Relaxed structures: NbSTe

The S and Te atoms of NbSTe were arranged in different patterns on the sites that they share. All patterns used one cell of 12 atoms with 8 of these sites, and the atoms and the lattice relaxed.

NbSTe (P-6m2), P-6m2 order with 30% unlike pairs, relaxed in PBE+D3(BJ) (GPAW):
{"group": "P-6m2", "cell": {"a": 3.389, "c": 12.869}, "sites": [["Nb", "1b", 0, 0, 0.5], ["Nb", "1c", "1/3", "2/3", 0], ["S", "2g", 0, 0, 0.119], ["Te", "2h", "1/3", "2/3", 0.3465]]}

NbSTe (P-3m1), P3m1 order with 25% unlike pairs, relaxed in PBE+D3(BJ) (GPAW):
{"group": "P-3m1", "cell": {"a": 3.476, "c": 25.107}, "sites": [["Nb", "2d", "1/3", "2/3", 0.1036], ["Nb", "2d", "1/3", "2/3", 0.6416], ["S", "2d", "1/3", "2/3", 0.3017], ["S", "2d", "1/3", "2/3", 0.9508], ["Te", "2d", "1/3", "2/3", 0.4362], ["Te", "2d", "1/3", "2/3", 0.8178]]}

NbSTe (P3m1), P3m1 order with 20% unlike pairs, relaxed in PBE+D3(BJ) (GPAW):
{"group": "P3m1", "cell": {"a": 3.448, "c": 25.192}, "sites": [["Nb", "1b", "1/3", "2/3", 0.2243], ["Nb", "1b", "1/3", "2/3", 0.7574], ["Nb", "1c", "2/3", "1/3", 0.0133], ["Nb", "1c", "2/3", "1/3", 0.5055], ["S", "1b", "1/3", "2/3", 0.0685], ["S", "1c", "2/3", "1/3", 0.169], ["S", "1c", "2/3", "1/3", 0.6972], ["S", "1c", "2/3", "1/3", 0.8172], ["Te", "1b", "1/3", "2/3", 0.4285], ["Te", "1b", "1/3", "2/3", 0.5819], ["Te", "1b", "1/3", "2/3", 0.9345], ["Te", "1c", "2/3", "1/3", 0.3028]]}

NbSTe (P-6m2), P-6m2 order with 5% unlike pairs, relaxed in PBE+D3(BJ) (GPAW):
{"group": "P-6m2", "cell": {"a": 3.447, "c": 25.377}, "sites": [["Nb", "1c", "1/3", "2/3", 0], ["Nb", "1d", "1/3", "2/3", 0.5], ["Nb", "2g", 0, 0, 0.2235], ["S", "2g", 0, 0, 0.0595], ["S", "2h", "1/3", "2/3", 0.1679], ["Te", "2g", 0, 0, 0.4242], ["Te", "2h", "1/3", "2/3", 0.3013]]}
